Relaxed structures: GaN

In GaN, a fraction x of the Ga atoms was replaced by Al. Every composition used one cell of 8 atoms with 4 of these sites, and the atoms and the lattice relaxed.

GaN (F-43m), relaxed in revPBE (GPAW):
{"group": "F-43m", "cell": {"a": 4.623}, "sites": [["Ga", "4a", 0, 0, 0], ["N", "4c", 0.25, 0.25, 0.25]]}

AlGa3N4 (P-43m), relaxed in PBEsol (VASP):
{"group": "P-43m", "cell": {"a": 4.466}, "sites": [["Al", "1a", 0, 0, 0], ["Ga", "3c", 0, 0.5, 0.5], ["N", "4e", 0.245, 0.245, 0.245]]}

AlGaN2 (P-4m2), relaxed in revPBE (GPAW):
{"group": "P-4m2", "cell": {"a": 3.204, "c": 4.517}, "sites": [["Al", "1a", 0, 0, 0], ["Ga", "1c", 0.5, 0.5, 0.5], ["N", "2g", 0, 0.5, 0.7649]]}

AlGaN2 (P-4m2), relaxed in rev-vdW-DF2 (CP2K):
{"group": "P-4m2", "cell": {"a": 3.167, "c": 4.462}, "sites": [["Al", "1a", 0, 0, 0], ["Ga", "1c", 0.5, 0.5, 0.5], ["N", "2g", 0, 0.5, 0.763]]}

AlN (F-43m), relaxed in revPBE (GPAW):
{"group": "F-43m", "cell": {"a": 4.433}, "sites": [["Al", "4a", 0, 0, 0], ["N", "4c", 0.25, 0.25, 0.25]]}
